Monoclinic Sc2Mo2C3 from first principles

The starting structure is a calculated one, made by putting other elements into a structure from the Materials Project or the Crystallography Open Database and relaxing it with the learned potential PET-OMat.

r2SCAN: meta-GGA DFT (VASP), gave the structure
PBEsol: plane-wave DFT (VASP), relaxed for itself
PET-OMat-S: machine-learned potential, relaxed for itself

Computing times, on virtual CPUs of a shared AMD EPYC server
Method | k-points | One run
r2SCAN (VASP) | 12×12×7 | not given
r2SCAN (GPAW) | 12×12×7 | 20 min on 8 CPUs
PBEsol (VASP) | 12×12×7 | not given
OFR2 (VASP) | 12×12×7 | not given
TASK (VASP) | 12×12×7 | not given
PET-OMat-S | n/a | under 1 s on 1 CPU
PBEsol+DMFT (w2dynamics) | 12×6×12 | not given
One run is the wall time to compute the 7-atom cell from scratch, at fixed geometry with those k-points, plus any analysis of its bands, orbitals and charges, which differs between methods. DMFT's k-points and times are for primitive cells, which can have fewer atoms, and one run covers its bands and all the iterations of its loop.

The formation energy's elemental references include diamond-cubic C. The density of states is a broadened average over interpolated bands, and can be 20% or more from the value at the Fermi level itself.

The crystal is monoclinic (C2/m). Its primitive cell in JSON:
{"lattice_angstrom": [[5.4905, -1.6012, -0.0283], [5.4905, 1.6012, -0.0283], [-1.6848, 0.0, 5.2129]], "species": ["C", "C", "C", "Sc", "Sc", "Mo", "Mo"], "fractional": [[0.0, 0.0, 0.0], [0.2465, 0.2465, 0.7426], [0.7535, 0.7535, 0.2574], [0.3842, 0.3842, 0.1562], [0.6158, 0.6158, 0.8438], [0.15, 0.15, 0.333], [0.85, 0.85, 0.667]]}

At 0 K, PET-OMat-S finds no imaginary vibration in a supercell of 56 atoms.

Formation energy (eV/atom): r2SCAN gives −0.579, PBEsol gives −0.508, PET-OMat-S gives −0.495
Volume per atom (Å³): r2SCAN gives 13.07, PBEsol gives 12.69, PET-OMat-S gives 13.08
Bulk modulus (GPa): PET-OMat-S gives 165
Density of states at E_F (states/eV per atom): r2SCAN gives 0.35, PBEsol gives 0.36

It has no band gap in r2SCAN, and the states at the Fermi level are mainly Mo d. Dynamical mean-field theory (PBEsol+DMFT in w2dynamics; U = 3.2 eV and J = 0.53 eV on Mo d) describes the paramagnet at 600 K. Such results depend on U and J. The paramagnet is a Fermi liquid. It has a mass enhancement of 1.1 and no large unscreened d moment.